Relaxed structures: GaAlB2N4

In GaAlB2N4, every Ga atom was replaced by Sc, Y or In. Each began in the structure of GaAlB2N4, and the atoms and the lattice relaxed within its symmetry.

GaAlB2N4 (Pm), relaxed in r2SCAN (VASP):
{"group": "Pm", "cell": {"a": 4.724, "b": 2.873, "c": 4.966, "beta": 90.07}, "sites": [["Al", "1b", 0.0039, 0.5, 0.1676], ["B", "1a", 0.4833, 0, 0.3331], ["B", "1b", 0.4815, 0.5, 0.8337], ["Ga", "1a", 0.9942, 0, 0.666], ["N", "1a", 0.162, 0, 0.3268], ["N", "1a", 0.5889, 0, 0.6657], ["N", "1b", 0.1634, 0.5, 0.8397], ["N", "1b", 0.6027, 0.5, 0.1672]]}

ScAlB2N4 (Pm), relaxed in PBE (VASP):
{"group": "Pm", "cell": {"a": 4.798, "b": 2.772, "c": 5.886, "beta": 92.06}, "sites": [["Al", "1b", 0.0463, 0.5, 0.8518], ["B", "1a", 0.5237, 0, 0.7085], ["B", "1b", 0.4092, 0.5, 0.2185], ["N", "1a", 0.2224, 0, 0.7106], ["N", "1a", 0.5394, 0, 0.2501], ["N", "1b", 0.1033, 0.5, 0.1664], ["N", "1b", 0.6822, 0.5, 0.7111], ["Sc", "1a", 0.9534, 0, 0.3831]]}

ScAlB2N4 (Pm), held on the lattice of GaAlB2N4, relaxed in PBE (VASP):
{"group": "Pm", "cell": {"a": 4.758, "b": 2.886, "c": 4.988, "beta": 90.07}, "sites": [["Al", "1b", 0.0044, 0.5, 0.1696], ["B", "1a", 0.4851, 0, 0.3312], ["B", "1b", 0.4796, 0.5, 0.8312], ["N", "1a", 0.1715, 0, 0.3126], ["N", "1a", 0.564, 0, 0.6632], ["N", "1b", 0.1739, 0.5, 0.8542], ["N", "1b", 0.6082, 0.5, 0.1724], ["Sc", "1a", 0.9932, 0, 0.6655]]}
